Relaxed structures from a DFT study of P on As's site in As2Se3 (P21/c)

They can include metastable forms and reference structures, such as a clean host or a free molecule. Learned potentials proposed many of the starting structures, and made any amorphous part.

A periodic cell (As23PSe36), relaxed in DD-RSH-CAM:
60
Lattice="0 9.9959 0 0.1042 0 12.0943 12.9675 0 0.0064" pbc="T T T"
As 3.8 6.76 0.147
As 8.124 6.758 0.149
As 12.447 6.759 0.15
Se 0.126 8.809 1.162
Se 4.454 8.803 1.176
Se 8.775 8.802 1.178
Se 1.861 2.027 1.481
Se 6.229 2.046 1.482
Se 10.552 2.042 1.478
Se 6.603 5.947 1.852
Se 10.927 5.947 1.855
Se 2.278 5.954 1.852
As 6.016 8.047 2.845
As 10.337 8.047 2.846
As 1.688 8.057 2.837
As 0.486 3.031 3.216
As 4.833 3.043 3.198
As 9.171 3.046 3.205
Se 4.237 0.946 4.198
Se 8.571 0.949 4.199
Se 12.869 0.94 4.244
Se 8.96 7.047 4.574
Se 0.314 7.052 4.565
Se 4.636 7.051 4.572
Se 2.057 3.8 4.872
Se 6.388 3.807 4.865
Se 10.715 3.801 4.892
As 2.729 1.764 5.905
As 7.052 1.77 5.902
As 11.345 1.758 5.947
As 1.699 8.23 6.19
As 6.024 8.23 6.193
As 10.345 8.23 6.194
Se 2.361 6.188 7.22
Se 6.679 6.188 7.224
Se 11.004 6.19 7.228
Se 4.118 2.946 7.523
Se 8.434 2.946 7.52
Se 12.726 2.941 7.596
Se 0.183 9.048 7.891
Se 4.509 9.046 7.897
Se 8.834 9.042 7.902
As 3.916 6.947 8.891
As 8.237 6.944 8.893
As 12.563 6.949 8.896
As 7.068 1.938 9.25
As 2.747 1.947 9.255
P 11.453 2.035 9.28
Se 6.477 4.039 10.243
Se 10.825 4.014 10.211
Se 2.16 4.045 10.257
Se 2.53 7.945 10.614
Se 6.853 7.943 10.617
Se 11.175 7.939 10.619
Se 4.304 1.188 10.921
Se 8.635 1.178 10.907
Se 12.882 1.241 10.866
As 4.96 3.231 11.949
As 9.293 3.215 11.926
As 0.625 3.247 11.951

A periodic cell (As23PSe36, charge -2), relaxed in DD-RSH-CAM:
60
Lattice="0 9.9959 0 0.1042 0 12.0943 12.9675 0 0.0064" pbc="T T T"
As 3.616 6.761 0.112
As 8.048 6.797 0.143
As 12.355 6.75 0.156
Se 0.01 8.773 1.225
Se 4.309 8.79 1.175
Se 8.688 8.811 1.235
Se 2.071 2.031 1.482
Se 6.305 2.034 1.481
Se 10.668 1.986 1.489
Se 6.508 5.935 1.813
Se 10.811 5.919 1.843
Se 2.129 5.838 1.852
As 5.876 8.021 2.818
As 1.526 7.923 2.901
As 10.262 8.008 2.88
As 4.884 3.045 3.191
As 0.718 3.076 3.201
As 9.348 2.997 3.256
Se 4.347 0.928 4.235
Se 8.643 0.921 4.238
Se 0.293 0.793 4.547
Se 0.147 6.944 4.613
Se 4.512 7.046 4.555
Se 8.892 7.014 4.612
Se 2.264 3.846 4.777
Se 6.474 3.816 4.829
Se 10.945 3.666 4.902
As 2.852 1.733 5.949
As 7.099 1.789 5.91
As 11.586 1.608 6.011
As 10.325 8.191 6.203
As 1.538 8.282 6.151
As 5.811 8.336 6.171
Se 6.498 6.287 7.228
Se 2.121 6.132 7.312
Se 10.939 6.154 7.275
Se 8.516 2.968 7.5
Se 4.303 3.052 7.468
Se 12.857 2.951 7.635
Se 4.164 9.128 7.692
Se 8.785 9.049 7.881
Se 13.004 9.052 7.864
As 3.674 6.905 8.881
As 12.524 6.917 8.921
As 8.102 6.972 8.867
As 7.158 1.976 9.239
As 2.913 2.1 9.182
P 11.614 2.071 9.338
Se 2.338 4.189 10.236
Se 10.938 4.032 10.281
Se 6.61 4.061 10.284
Se 11.094 7.928 10.631
Se 2.347 7.952 10.623
Se 6.772 7.982 10.623
Se 4.424 1.222 10.85
Se 8.739 1.164 10.869
Se 0.098 1.286 10.888
As 5.05 3.226 11.952
As 9.395 3.164 11.961
As 0.859 3.278 12.008
